Relaxed structures: SnNi3

In SnNi3, every Ni atom was replaced by Fe or Zn. Each began in the structure of SnNi3, and the atoms and the lattice relaxed within its symmetry.

SnNi3 (Pm-3m), relaxed in PBEsol (VASP):
{"group": "Pm-3m", "cell": {"a": 3.678}, "sites": [["Ni", "3c", 0, 0.5, 0.5], ["Sn", "1a", 0, 0, 0]]}

SnNi3 (Pm-3m), relaxed in LDA (GPAW):
{"group": "Pm-3m", "cell": {"a": 3.633}, "sites": [["Ni", "3c", 0, 0.5, 0.5], ["Sn", "1a", 0, 0, 0]]}

SnNi3 (Pm-3m), relaxed in HSE06 (VASP):
{"group": "Pm-3m", "cell": {"a": 3.684}, "sites": [["Ni", "3c", 0, 0.5, 0.5], ["Sn", "1a", 0, 0, 0]]}

SnFe3 (Pm-3m), spin-polarized, relaxed in PBEsol (VASP):
{"group": "Pm-3m", "cell": {"a": 3.741}, "sites": [["Fe", "3c", 0, 0.5, 0.5], ["Sn", "1a", 0, 0, 0]]}

SnFe3 (Pm-3m), spin-polarized, relaxed in r2SCAN (GPAW):
{"group": "Pm-3m", "cell": {"a": 3.833}, "sites": [["Fe", "3c", 0, 0.5, 0.5], ["Sn", "1a", 0, 0, 0]]}

SnFe3 (Pm-3m), spin-polarized, relaxed in OFR2 (VASP):
{"group": "Pm-3m", "cell": {"a": 3.766}, "sites": [["Fe", "3c", 0, 0.5, 0.5], ["Sn", "1a", 0, 0, 0]]}

SnFe3 (Pm-3m), spin-polarized, relaxed in HSE06 (VASP) (doubtful):
{"group": "Pm-3m", "cell": {"a": 3.875}, "sites": [["Fe", "3c", 0, 0.5, 0.5], ["Sn", "1a", 0, 0, 0]]}

SnFe3 (Pm-3m), spin-polarized, relaxed in LDA (SIESTA):
{"group": "Pm-3m", "cell": {"a": 3.709}, "sites": [["Fe", "3c", 0, 0.5, 0.5], ["Sn", "1a", 0, 0, 0]]}

SnZn3 (Pm-3m), unstable to distortion according to a learned potential, relaxed in LDA (GPAW):
{"group": "Pm-3m", "cell": {"a": 4.052}, "sites": [["Sn", "1a", 0, 0, 0], ["Zn", "3c", 0, 0.5, 0.5]]}

SnZn3 (Pm-3m), unstable to distortion according to a learned potential, relaxed in r2SCAN (GPAW):
{"group": "Pm-3m", "cell": {"a": 4.132}, "sites": [["Sn", "1a", 0, 0, 0], ["Zn", "3c", 0, 0.5, 0.5]]}

SnZn3 (Pm-3m), unstable to distortion according to a learned potential, relaxed in OFR2 (VASP):
{"group": "Pm-3m", "cell": {"a": 4.106}, "sites": [["Sn", "1a", 0, 0, 0], ["Zn", "3c", 0, 0.5, 0.5]]}

SnZn3 (Pm-3m), unstable to distortion according to a learned potential, relaxed in HSE06 (VASP):
{"group": "Pm-3m", "cell": {"a": 4.179}, "sites": [["Sn", "1a", 0, 0, 0], ["Zn", "3c", 0, 0.5, 0.5]]}

SnZn3 (Pm-3m), held on the lattice of SnNi3, relaxed in PBEsol (VASP):
{"group": "Pm-3m", "cell": {"a": 3.677}, "sites": [["Sn", "1a", 0, 0, 0], ["Zn", "3c", 0, 0.5, 0.5]]}

SnZn3 (Pm-3m), held on the lattice of SnNi3, relaxed in r2SCAN (GPAW):
{"group": "Pm-3m", "cell": {"a": 3.689}, "sites": [["Sn", "1a", 0, 0, 0], ["Zn", "3c", 0, 0.5, 0.5]]}

SnZn3 (Pm-3m), held on the lattice of SnNi3, relaxed in OFR2 (VASP):
{"group": "Pm-3m", "cell": {"a": 3.678}, "sites": [["Sn", "1a", 0, 0, 0], ["Zn", "3c", 0, 0.5, 0.5]]}

SnZn3 (Pm-3m), held on the lattice of SnNi3, relaxed in HSE06 (VASP):
{"group": "Pm-3m", "cell": {"a": 3.685}, "sites": [["Sn", "1a", 0, 0, 0], ["Zn", "3c", 0, 0.5, 0.5]]}

SnZn3 (Pm-3m), held on the lattice of SnNi3, relaxed in LDA (SIESTA):
{"group": "Pm-3m", "cell": {"a": 3.65}, "sites": [["Sn", "1a", 0, 0, 0], ["Zn", "3c", 0, 0.5, 0.5]]}
